Relaxed structures: LaZnPO

Films of LaZnPO with (101) faces were cut to different thicknesses. Each has the bulk's composition, and bare surfaces. The in-plane lattice was held at the bulk's, and all atoms relaxed.

The (101) surface of LaZnPO (P4/nmm), 3.6 Å film, relaxed in HSE06:
8
Lattice="9.8203 0 0 0 4.033 0 0 0 15.8417" pbc="T T F"
O 2.826 2.016 6.913
La 1.66 0 7.001
P 9.157 2.016 6.967
Zn 7.981 0 7.11
Zn 7.453 2.016 8.732
La 3.953 2.016 8.841
O 2.788 0 8.929
P 6.277 0 8.875

The (101) surface of LaZnPO (P4/nmm), 3.6 Å film, relaxed in PBEsol:
8
Lattice="9.6381 0 0 0 3.9896 0 0 0 15.8417" pbc="T T F"
O 2.814 1.995 6.914
La 1.647 0 6.956
P 9.009 1.995 6.954
Zn 7.864 0 7.164
Zn 7.284 1.995 8.677
O 2.695 0 8.927
P 6.139 0 8.887
La 3.862 1.995 8.886

The (101) surface of LaZnPO (P4/nmm), 3.6 Å film, relaxed in r2SCAN:
8
Lattice="9.806 0 0 0 4.0284 0 0 0 15.8417" pbc="T T F"
O 2.85 2.014 6.908
La 1.676 0 6.964
P 9.158 2.014 6.979
Zn 8.024 0 7.179
Zn 7.387 2.014 8.663
O 2.756 0 8.934
P 6.253 0 8.862
La 3.929 2.014 8.878

The (101) surface of LaZnPO (P4/nmm), 7.3 Å film, relaxed in HSE06:
16
Lattice="9.8203 0 0 0 4.033 0 0 0 19.4734" pbc="T T F"
La 1.6 0 6.641
O 2.677 2.016 6.786
Zn 7.92 0 7.173
P 9.151 2.016 7.313
P 5.81 0 8.26
O 2.222 0 8.773
Zn 7.125 2.016 8.847
La 3.479 2.016 8.985
La 0.452 0 10.488
Zn 6.626 0 10.627
O 1.709 2.016 10.701
P 7.941 2.016 11.214
P 4.6 0 12.16
Zn 5.832 2.016 12.3
O 1.254 0 12.687
La 2.331 2.016 12.832

The (101) surface of LaZnPO (P4/nmm), 7.3 Å film, relaxed in PBEsol:
16
Lattice="9.6381 0 0 0 3.9896 0 0 0 19.4734" pbc="T T F"
La 1.679 0 6.667
O 2.743 1.995 6.831
Zn 7.889 0 7.304
P 9.113 1.995 7.493
P 5.734 0 8.218
O 2.236 0 8.801
Zn 7.012 1.995 8.88
La 3.479 1.995 9.08
La 0.379 0 10.394
Zn 6.484 0 10.594
O 1.622 1.995 10.672
P 7.762 1.995 11.255
P 4.384 0 11.98
Zn 5.607 1.995 12.169
O 1.115 0 12.642
La 2.179 1.995 12.806

The (101) surface of LaZnPO (P4/nmm), 7.3 Å film, relaxed in r2SCAN:
16
Lattice="9.806 0 0 0 4.0284 0 0 0 19.4734" pbc="T T F"
La 1.653 0 6.636
O 2.731 2.014 6.792
Zn 7.978 0 7.265
P 9.192 2.014 7.402
P 5.836 0 8.241
O 2.25 0 8.781
Zn 7.121 2.014 8.861
La 3.509 2.014 9.029
La 0.417 0 10.444
Zn 6.611 0 10.612
O 1.675 2.014 10.692
P 7.895 2.014 11.233
P 4.539 0 12.071
Zn 5.753 2.014 12.208
O 1.194 0 12.681
La 2.272 2.014 12.837

The (101) surface of LaZnPO (P4/nmm), 10.9 Å film, relaxed in HSE06:
24
Lattice="9.8203 0 0 0 4.033 0 0 0 23.1051" pbc="T T F"
La 1.734 0 6.584
O 2.757 2.016 6.773
Zn 7.965 0 7.196
P 9.211 2.016 7.366
P 5.842 0 8.263
O 2.241 0 8.729
Zn 7.121 2.016 8.869
La 3.44 2.016 9.104
La 0.327 0 10.218
O 1.513 2.016 10.593
Zn 6.452 0 10.668
P 7.805 2.016 11.295
P 4.264 0 11.811
Zn 5.617 2.016 12.437
O 0.735 0 12.512
La 1.921 2.016 12.887
La 8.628 0 14.001
Zn 4.948 0 14.236
O 0.007 2.016 14.376
P 6.227 2.016 14.842
P 2.857 0 15.739
Zn 4.104 2.016 15.909
O 9.312 0 16.332
La 0.514 2.016 16.521

The (101) surface of LaZnPO (P4/nmm), 10.9 Å film, relaxed in PBEsol:
24
Lattice="9.6381 0 0 0 3.9896 0 0 0 23.1051" pbc="T T F"
La 1.751 0 6.62
O 2.785 1.995 6.821
Zn 7.881 0 7.296
P 9.111 1.995 7.459
P 5.755 0 8.293
O 2.233 0 8.762
Zn 7.026 1.995 8.922
La 3.434 1.995 9.163
La 0.312 0 10.211
O 1.498 1.995 10.604
Zn 6.344 0 10.685
P 7.683 1.995 11.325
P 4.162 0 11.78
Zn 5.501 1.995 12.42
O 0.708 0 12.502
La 1.895 1.995 12.894
La 8.411 0 13.942
Zn 4.818 0 14.183
O 9.612 1.995 14.343
P 6.09 1.995 14.812
P 2.734 0 15.646
Zn 3.964 1.995 15.809
O 9.06 0 16.284
La 0.455 1.995 16.485

The (101) surface of LaZnPO (P4/nmm), 10.9 Å film, relaxed in r2SCAN:
24
Lattice="9.806 0 0 0 4.0284 0 0 0 23.1051" pbc="T T F"
La 1.741 0 6.571
O 2.776 2.014 6.765
Zn 7.979 0 7.257
P 9.203 2.014 7.393
P 5.849 0 8.27
O 2.248 0 8.726
Zn 7.113 2.014 8.883
La 3.459 2.014 9.113
La 0.319 0 10.209
O 1.517 2.014 10.593
Zn 6.439 0 10.67
P 7.781 2.014 11.293
P 4.27 0 11.812
Zn 5.612 2.014 12.435
O 0.728 0 12.512
La 1.926 2.014 12.896
La 8.593 0 13.992
Zn 4.938 0 14.222
O 9.803 2.014 14.379
P 6.202 2.014 14.835
P 2.848 0 15.712
Zn 4.072 2.014 15.848
O 9.275 0 16.34
La 0.505 2.014 16.534
